Magnetic moments of SmVO4 (I41/amd)

The starting structure is Materials Project mp-19323.

VASP relaxed the atoms and the lattice in PBE+U, with PBE PAW potentials (O, V_pv, Sm_3), a 520 eV cutoff, Gaussian smearing of 0.05 eV, U = 3.25 eV on V d and 5×5×5 k-points along the computed cell's own vectors. r2SCAN was run once at that geometry, with no U, from the same starting spins. The spins are collinear and spin–orbit coupling is left out, so no moment has an orbital part. An atom's moment is the part within a sphere round it, so the atoms' moments needn't add up to the cell's.

Computing times, on virtual CPUs of a shared server
Method | k-points | Work | Runs | Total CPU time
PBE+U (VASP) | 5×5×5 | 1 cell of 12 atoms, relaxed | 4 | 88 min
r2SCAN (VASP) | 5×5×5 | 1 cell of 12 atoms, fixed geometry | 1 | 12 min
A total includes any relaxation, mostly from another method's geometry, and further runs for band edges, spin states, other properties or references, whose cells and meshes can differ.

The 4f electrons of Sm are frozen in the core, as in Sm³⁺, so no computed moment includes theirs. By Hund's rules the free ion has 0.71 μB, from spin and orbit together, and a crystal's field can lower that. The PBE+U formation energy is against the pure elements, each relaxed by the same method but with no U on V. It includes the fitted corrections of Wang et al. (2021) that the Materials Project uses: −0.687 eV for each O and −1.700 eV for each V. In a test on known compounds, such values lay typically 0.05 eV per atom from measured enthalpies, and over 0.18 in one case of ten. It doesn't show whether the crystal is stable against other compounds.

The crystal is tetragonal (I41/amd). Its 12-atom cell in POSCAR format:
SmVO4
1.0
-3.6765 3.6765 3.2215
3.6765 -3.6765 3.2215
3.6765 3.6765 -3.2215
O V Sm
8 2 2
Direct
0.145 0.3268 0.8182
0.5086 0.3268 0.1818
0.6732 0.855 0.1818
0.2414 0.9232 0.3182
0.605 0.9232 0.6818
0.6732 0.4914 0.8182
0.0768 0.7586 0.6818
0.0768 0.395 0.3182
0.5 0.5 0
0.25 0.75 0.5
0.75 0.25 0.5
0 0 0

Spin moments in μB, without the 4f electrons of Sm, in the same order of atoms:
PBE+U: 0.00 0.00 0.00 0.00 0.00 0.00 0.00 0.00 0.00 0.00 0.00 0.00
r2SCAN: 0.00 0.00 0.00 0.00 0.00 0.00 0.00 0.00 0.00 0.00 0.00 0.00

Net spin moment of the 12-atom cell, without the 4f electrons of Sm: PBE+U gives 0.00 μB, r2SCAN gives 0.00 μB
Formation energy: PBE+U gives −3.194 eV/atom
Volume: PBE+U gives 14.51 Å³ per atom

In PBE+U the state given has no atom with a moment of 0.1 μB or more, and a gap at the computed k-points. Its spins started with sizes of 3 μB on V. The crystal was first relaxed from a start with parallel spins, and two other patterns of signs were then tried at that geometry. Both ended with much the same moments as the first. An order that wasn't tried may lie lower. The relaxation kept the symmetry of the atoms and their starting spins. Any distortions of under 0.02 Å were then averaged out.

The measured lattice constant a is 7.26 Å (Deligne et al., 2008; the middle of 4 reports), while PBE+U gives 7.353 Å. The measured lattice constant c is 6.3837 Å (Popescu et al., 2016; the middle of 4 reports), while PBE+U gives 6.443 Å.